Computed properties of Ba3WO6 (R-3)

Ba3WO6 was modelled from Ca3WO6 (R-3) by replacing Ca by Ba.

How was it computed?
VASP relaxed the cell in r2SCAN, with PBE PAW potentials (O, Ba_sv_GW, W_sv), a 520 eV cutoff, Gaussian smearing of 0.02 eV. That geometry also served for the hybrid HSE03 (VASP). A copy was also relaxed with PBEsol (GPAW).

Computing times, on virtual CPUs of a shared Intel Xeon server
Method | k-points | One run
r2SCAN (VASP) | 3×3×3 | not given
r2SCAN (GPAW) | 3×3×3 | 19 min on 8 CPUs
PBEsol (GPAW) | 3×3×3 | 3.8 min on 4 CPUs
rSCAN (GPAW) | 3×3×3 | 21 min on 8 CPUs
HSE03 (VASP) | 2×2×2 | not given
One run is the wall time to compute the 20-atom cell from scratch, at fixed geometry with those k-points, plus any analysis of its bands, orbitals and charges, which differs between methods.

Spin-orbit coupling is left out of the properties listed below, though the crystal holds W.

Where are the atoms?
data_Ba3WO6
_symmetry_space_group_name_H-M 'R-3'
_symmetry_Int_Tables_number 148
_cell_length_a 10.321
_cell_length_b 10.321
_cell_length_c 12.037
_cell_angle_alpha 90
_cell_angle_beta 90
_cell_angle_gamma 120
loop_
_atom_site_label
_atom_site_fract_x
_atom_site_fract_y
_atom_site_fract_z
O1 0.1679 0.0229 0.0896
O2 0.1391 0.1637 0.4056
Ba1 0.269 0.0391 0.2924
W1 0 0 0
W2 0 0 0.5

Ba has 6 O at 2.63 to 2.75 Å; W has 6 O at 1.94 to 1.95 Å.

What is known of its stability?
At 0 K, the machine-learned potential PET-MAD-S 1.6+D3(BJ) finds no imaginary vibration at the zone centre.

What does the calculation predict?
Property | r2SCAN | HSE03 | PBEsol
Band gap (eV) | 3.42 | 4.06 | 3.01
Formation energy (eV/atom) | −2.909 | n/a | −2.686
Volume per atom (Å³) | 18.51 | n/a | 18.27
Harmonic-mean electron mass (m_e) | 1.040 | n/a | 0.946

In r2SCAN the gap is nearly direct; the valence edge is mainly O p; the conduction edge is mainly W d.